Crystal record: Mg4CdHg5S2Se8 (Pm)

This crystal was built from Mg2Cd3SSe4 (R3m; itself made from CdSe by substitution) by replacing 83.3% of the Cd by Hg in an ordered pattern.

Method
r2SCAN: meta-GGA DFT (VASP), gave the structure
HSE06: hybrid DFT (VASP), at the r2SCAN geometry

Computing times, on virtual CPUs of a shared Intel Xeon server
Method | k-points | One run
r2SCAN (VASP) | 5×3×1 | 6.2 min on 2 CPUs
HSE06 (VASP) | 3×2×1 | 3.1 min on 8 CPUs
One run is the wall time to compute the 20-atom cell from scratch, at fixed geometry with those k-points, plus any analysis of its bands, orbitals and charges, which differs between methods.

Spin-orbit coupling is left out of the properties listed below, though the crystal holds Hg. The formation energy's elemental references include the S8 molecule. Optical values are for the mean permittivity over polarisations, from direct transitions, broadened by 0.1 eV or more, and lack excitons, local fields and phonons. They have a k-mesh of their own (8×4×2), which can leave them a few per cent off. For HSE06 they come from the transitions of r2SCAN, all moved by the difference between the direct gaps, which can jump by a few tenths of an eV where that gap changes its k-point or its bands. The onset of absorption is not the band gap. In tests on known crystals, it was typically 23% too low in PBEsol and 8% too low in r2SCAN, but 9% too high with the hybrid HSE06.

Structure
The crystal is monoclinic (Pm). Its primitive cell in extended XYZ format, in Å:
20
Lattice="4.2713 0 0 0 -7.3856 -0.0023 0 2.4565 -17.3742" pbc="T T T"
Mg 0 -4.928 -17.342
Mg 2.136 -1.231 -17.342
Mg 0 -0.002 -10.589
Mg 2.136 -3.694 -10.598
S 2.136 1.228 -11.183
S 0 -2.464 -11.193
Se 2.136 -6.152 -0.716
Se 0 -2.46 -0.722
Se 0 -4.936 -4.399
Se 2.136 -1.235 -4.385
Se 0 -0.024 -8.013
Se 2.136 -3.662 -8.022
Se 0 -4.934 -14.764
Se 2.136 -1.237 -14.764
Hg 2.136 -6.156 -3.394
Hg 0 -2.478 -3.404
Hg 0 -4.927 -7.076
Hg 2.136 1.223 -13.753
Hg 0 -2.471 -13.764
Cd 2.136 -1.217 -7.031

Stability
At 0 K, PBEsol in the program VASP finds no imaginary vibration at the zone centre.

Properties
Band gap (eV): r2SCAN gives 0.48, HSE06 gives 0.98
Formation energy (eV/atom): r2SCAN gives −0.784
Volume per atom (Å³): r2SCAN gives 27.41
Onset of strong absorption (10 per μm), in eV: r2SCAN gives 2.17, HSE06 gives 2.33

In r2SCAN the gap is direct in this ordered cell; the valence edge is mainly Se p; the conduction edge is mainly Hg s and Se s. PBEsol in the program VASP disagrees on the band gap, giving 0.07 eV. Local-orbital PBEsol in the program SIESTA disagrees on the band gap, giving 0.20 eV.